Computed properties of Hf3CdC2 (P63/mmc)

This crystal was modelled from Hf3GaC2 (P63/mmc) by replacing Ga by Cd.

We optimised the atoms and lattice with plane-wave r2SCAN in VASP, keeping the symmetry. For comparison we relaxed it with PBEsol (VASP), the machine-learned potential PET-MAD-S 1.6 and BEEF-vdW (VASP).

Computing times, on virtual CPUs of a shared Intel Xeon server
Method | k-points | One run
r2SCAN (VASP) | 10×10×2 | 2.6 min on 4 CPUs
PBEsol (VASP) | 10×10×2 | 4.4 min on 1 CPU
BEEF-vdW (VASP) | 10×10×2 | 4 min on 2 CPUs
PET-MAD-S 1.6 | n/a | under 1 s on 1 CPU
One run is the wall time to compute the 12-atom cell from scratch, at fixed geometry with those k-points, plus any analysis of its bands, orbitals and charges, which differs between methods.

The formation energy's elemental references include diamond-cubic C. BEEF-vdW is a GGA with nonlocal correlation for dispersion forces, fitted with surface chemistry in mind. The density of states is a broadened average over interpolated bands, and can be 20% or more from the value at the Fermi level itself.

The crystal is hexagonal (P63/mmc). Its primitive cell in extended XYZ format, in Å:
12
Lattice="3.2876 0 0 -1.6438 2.8472 0 0 0 20.3046" pbc="T T T"
C 0 1.898 11.54
C 1.644 0.949 8.765
C 1.644 0.949 1.387
C 0 1.898 18.917
Cd 0 0 5.076
Cd 0 0 15.228
Hf 0 0 0
Hf 0 0 10.152
Hf 0 1.898 2.546
Hf 1.644 0.949 17.759
Hf 1.644 0.949 12.698
Hf 0 1.898 7.607

Formation energy (eV/atom): r2SCAN gives −0.879, PBEsol gives −0.788, PET-MAD-S 1.6 gives −0.841, BEEF-vdW gives −0.748
Volume per atom (Å³): r2SCAN gives 15.84, PBEsol gives 15.53, PET-MAD-S 1.6 gives 15.76, BEEF-vdW gives 16.14
Bulk modulus (GPa): PET-MAD-S 1.6 gives 141
Density of states within 0.4 eV of E_F (states/eV per atom): r2SCAN gives 0.33, PBEsol gives 0.39, BEEF-vdW gives 0.40

It has no band gap in r2SCAN, and the states at the Fermi level are mainly Hf d.

At 0 K, PET-MAD-S 1.6 finds no imaginary vibration in a supercell of 48 atoms.